Relaxed structures: Li2FeAlO4

One point defect at a time was put into Li2FeAlO4: Li vacancy; O vacancy (site 1 of 3); Fe-on-Al antisite. The perfect cell has 32 atoms. Its lattice was held, and the atoms relaxed.

A neutral Li vacancy in Li2FeAlO4 (Pmn21), 32-atom cell, spin-polarized, relaxed in PBEsol (VASP):
31
Lattice="0 5.4799 4.9533 0 -5.4799 4.9533 6.1737 0 4.9533" pbc="T T T"
O 0.009 -0.766 1.855
Al 0.009 0.899 2.48
O 3.004 0.716 4.255
O 0.049 0.795 4.267
O 1.61 -1.762 4.448
Li 1.494 -3.65 4.935
Fe 0.003 -0.94 4.915
Li 1.6 1.835 4.929
Fe 0.006 4.555 4.937
Al 3.093 -0.901 4.951
O 3.086 -0.815 6.727
O 3.082 4.647 6.729
O 1.47 -3.716 6.907
O 1.47 1.753 6.903
O 4.681 1.761 7.102
Fe 3.091 -4.555 7.406
Li 1.542 -1.826 7.392
Li 4.633 -1.843 7.395
Fe 3.085 0.933 7.423
Li 1.547 3.645 7.4
Li 4.624 3.646 7.386
O 0.078 0.726 9.157
O 4.582 -1.594 9.336
O 3.044 0.795 9.293
O 1.617 -1.754 9.385
O 4.569 3.74 9.388
Li 4.631 1.828 9.822
Al 3.072 -0.878 9.907
O 6.164 -0.785 11.729
O 4.699 1.749 11.822
Al 6.161 0.893 12.351

A neutral O vacancy (site 1 of 3) in Li2FeAlO4 (Pmn21), 32-atom cell, spin-polarized, relaxed in PBEsol (VASP):
31
Lattice="0 5.4799 4.9533 0 -5.4799 4.9533 6.1737 0 4.9533" pbc="T T T"
O 0 -0.781 2.129
Al 0 0.909 2.669
O 1.728 -1.842 4.414
O 3.162 0.78 4.365
O 0 0.902 4.499
Li 1.724 1.951 4.743
Fe 0 -1.186 4.754
Al 3.118 -0.888 4.963
Li 1.722 -3.577 5.144
Fe 0 4.261 5.256
Al 0 0.944 6.376
O 0 -0.771 6.684
O 3.085 -0.85 6.733
O 3.088 4.63 6.733
O 1.492 1.79 6.762
O 1.457 -3.734 7.049
O 4.717 1.746 7.049
Fe 3.147 -4.579 7.421
Li 4.558 -1.885 7.446
Li 1.47 -1.748 7.408
Fe 3.026 0.901 7.421
Li 1.615 3.595 7.446
Li 4.704 3.732 7.408
O 3.012 0.78 9.318
O 4.446 -1.842 9.367
O 1.581 -1.677 9.357
O 4.592 3.803 9.357
Li 4.45 1.951 9.696
Al 3.056 -0.888 9.916
Li 4.451 -3.577 10.097
O 4.682 1.79 11.715

A neutral Fe-on-Al antisite in Li2FeAlO4 (Pmn21), 32-atom cell, spin-polarized, relaxed in PBEsol (VASP):
32
Lattice="0 5.4799 4.9533 0 -5.4799 4.9533 6.1737 0 4.9533" pbc="T T T"
O 0 -0.764 1.867
Al 0 0.913 2.463
O 0 0.83 4.247
O 0 -4.614 4.349
O 3.093 0.749 4.335
O 1.616 -1.761 4.415
Li 1.564 -3.638 4.939
Fe 0 -0.923 4.912
Al 3.09 -0.92 4.948
Li 1.554 1.831 4.898
Fe 0 4.546 4.945
O 3.081 -0.842 6.724
O 3.093 4.638 6.724
O 0 -0.849 6.808
O 1.56 1.828 6.848
O 1.473 -3.722 6.91
O 4.7 1.758 6.91
Fe 3.068 -4.581 7.419
Li 1.554 -1.846 7.405
Li 4.623 -1.815 7.399
Fe 0 0.932 7.414
Fe 3.105 0.899 7.419
Li 4.62 3.633 7.405
Li 1.55 3.665 7.399
O 3.08 0.749 9.289
O 1.609 -1.759 9.371
O 4.557 -1.761 9.369
O 4.565 3.721 9.371
Li 4.61 -3.638 9.892
Al 3.084 -0.92 9.901
Li 4.62 1.831 9.851
O 4.614 1.828 11.801
